Relaxed structures: Pt2NiGa

In Pt2NiGa, one Pt atom in 16 was replaced by Cu, Zn or Pd. All runs used one cell of 32 atoms, in which the atoms and the lattice relaxed.

Pt2NiGa (P4/mmm), relaxed in r2SCAN (our DFT code):
{"group": "P4/mmm", "cell": {"a": 3.894, "c": 3.611}, "sites": [["Ga", "1c", 0.5, 0.5, 0], ["Ni", "1a", 0, 0, 0], ["Pt", "2e", 0, 0.5, 0.5]]}

Pt2NiGa (P4/mmm), relaxed in SG4 (VASP):
{"group": "P4/mmm", "cell": {"a": 3.867, "c": 3.613}, "sites": [["Ga", "1c", 0.5, 0.5, 0], ["Ni", "1a", 0, 0, 0], ["Pt", "2e", 0, 0.5, 0.5]]}

Cu substituting for Pt in Pt2NiGa (P4/mmm), 1 in 16, relaxed in r2SCAN (our DFT code):
{"group": "Immm", "cell": {"a": 7.75, "b": 7.765, "c": 14.453}, "sites": [["Cu", "2a", 0, 0, 0], ["Ga", "8l", 0, 0.2482, 0.1249], ["Ga", "8l", 0, 0.2508, 0.3756], ["Ni", "8m", 0.2464, 0, 0.1244], ["Ni", "8m", 0.2482, 0, 0.3761], ["Pt", "2b", 0, 0.5, 0.5], ["Pt", "2c", 0, 0, 0.5], ["Pt", "2d", 0, 0.5, 0], ["Pt", "4i", 0, 0, 0.25], ["Pt", "4j", 0, 0.5, 0.2479], ["Pt", "8k", 0.25, 0.25, 0.25], ["Pt", "8n", 0.2434, 0.2449, 0]]}

Cu substituting for Pt in Pt2NiGa (P4/mmm), 1 in 16, relaxed in PBEsol (our DFT code):
{"group": "Immm", "cell": {"a": 7.697, "b": 7.713, "c": 14.476}, "sites": [["Cu", "2b", 0, 0.5, 0.5], ["Ga", "8l", 0, 0.2491, 0.1245], ["Ga", "8l", 0, 0.2522, 0.3752], ["Ni", "8m", 0.2466, 0.5, 0.3755], ["Ni", "8m", 0.2489, 0.5, 0.1241], ["Pt", "2a", 0, 0, 0], ["Pt", "2c", 0, 0, 0.5], ["Pt", "2d", 0, 0.5, 0], ["Pt", "4i", 0, 0, 0.2517], ["Pt", "4j", 0, 0.5, 0.2495], ["Pt", "8k", 0.25, 0.25, 0.25], ["Pt", "8n", 0.2441, 0.2548, 0.5]]}

Zn substituting for Pt in Pt2NiGa (P4/mmm), 1 in 16, relaxed in r2SCAN (our DFT code):
{"group": "Immm", "cell": {"a": 7.724, "b": 7.784, "c": 14.53}, "sites": [["Ga", "8l", 0, 0.2497, 0.3763], ["Ga", "8l", 0, 0.2564, 0.1275], ["Ni", "8m", 0.2445, 0, 0.1244], ["Ni", "8m", 0.2476, 0, 0.376], ["Pt", "2b", 0, 0.5, 0.5], ["Pt", "2c", 0, 0, 0.5], ["Pt", "2d", 0, 0.5, 0], ["Pt", "4i", 0, 0, 0.2497], ["Pt", "4j", 0, 0.5, 0.2503], ["Pt", "8k", 0.25, 0.25, 0.25], ["Pt", "8n", 0.2416, 0.2442, 0], ["Zn", "2a", 0, 0, 0]]}

Zn substituting for Pt in Pt2NiGa (P4/mmm), 1 in 16, relaxed in PBEsol (our DFT code):
{"group": "Immm", "cell": {"a": 7.674, "b": 7.737, "c": 14.538}, "sites": [["Ga", "8l", 0, 0.2443, 0.3727], ["Ga", "8l", 0, 0.2503, 0.1238], ["Ni", "8m", 0.2446, 0.5, 0.3755], ["Ni", "8m", 0.2486, 0.5, 0.1242], ["Pt", "2a", 0, 0, 0], ["Pt", "2c", 0, 0, 0.5], ["Pt", "2d", 0, 0.5, 0], ["Pt", "4i", 0, 0, 0.2493], ["Pt", "4j", 0, 0.5, 0.2497], ["Pt", "8k", 0.25, 0.25, 0.25], ["Pt", "8n", 0.2424, 0.2554, 0.5], ["Zn", "2b", 0, 0.5, 0.5]]}

Zn substituting for Pt in Pt2NiGa (P4/mmm), 1 in 16, relaxed in SG4 (VASP):
{"group": "Immm", "cell": {"a": 7.669, "b": 7.73, "c": 14.54}, "sites": [["Ga", "8l", 0, 0.2445, 0.3728], ["Ga", "8l", 0, 0.2502, 0.1238], ["Ni", "8m", 0.245, 0.5, 0.3754], ["Ni", "8m", 0.2487, 0.5, 0.1242], ["Pt", "2a", 0, 0, 0], ["Pt", "2c", 0, 0, 0.5], ["Pt", "2d", 0, 0.5, 0], ["Pt", "4i", 0, 0, 0.2494], ["Pt", "4j", 0, 0.5, 0.2498], ["Pt", "8k", 0.25, 0.25, 0.25], ["Pt", "8n", 0.2428, 0.2551, 0.5], ["Zn", "2b", 0, 0.5, 0.5]]}

Pd substituting for Pt in Pt2NiGa (P4/mmm), 1 in 16, spin-polarized, relaxed in r2SCAN (our DFT code):
{"group": "Immm", "cell": {"a": 7.793, "b": 7.798, "c": 14.47}, "sites": [["Ga", "8l", 0, 0.2502, 0.3756], ["Ga", "8l", 0, 0.2503, 0.1252], ["Ni", "8m", 0.2484, 0, 0.125], ["Ni", "8m", 0.2491, 0.5, 0.1251], ["Pd", "2b", 0, 0.5, 0.5], ["Pt", "2a", 0, 0, 0], ["Pt", "2c", 0, 0, 0.5], ["Pt", "2d", 0, 0.5, 0], ["Pt", "4i", 0, 0, 0.251], ["Pt", "4j", 0, 0.5, 0.2516], ["Pt", "8k", 0.25, 0.25, 0.25], ["Pt", "8n", 0.2497, 0.2503, 0.5]]}

Pd substituting for Pt in Pt2NiGa (P4/mmm), 1 in 16, spin-polarized, relaxed in PBEsol (our DFT code):
{"group": "Immm", "cell": {"a": 7.734, "b": 7.74, "c": 14.454}, "sites": [["Ga", "8m", 0.2488, 0.5, 0.1242], ["Ga", "8m", 0.25, 0, 0.1253], ["Ni", "8l", 0, 0.2477, 0.1252], ["Ni", "8l", 0, 0.2512, 0.375], ["Pd", "2d", 0, 0.5, 0], ["Pt", "2a", 0, 0, 0], ["Pt", "2b", 0, 0.5, 0.5], ["Pt", "2c", 0, 0, 0.5], ["Pt", "4i", 0, 0, 0.2518], ["Pt", "4j", 0, 0.5, 0.2487], ["Pt", "8k", 0.25, 0.25, 0.25], ["Pt", "8n", 0.2496, 0.2502, 0]]}
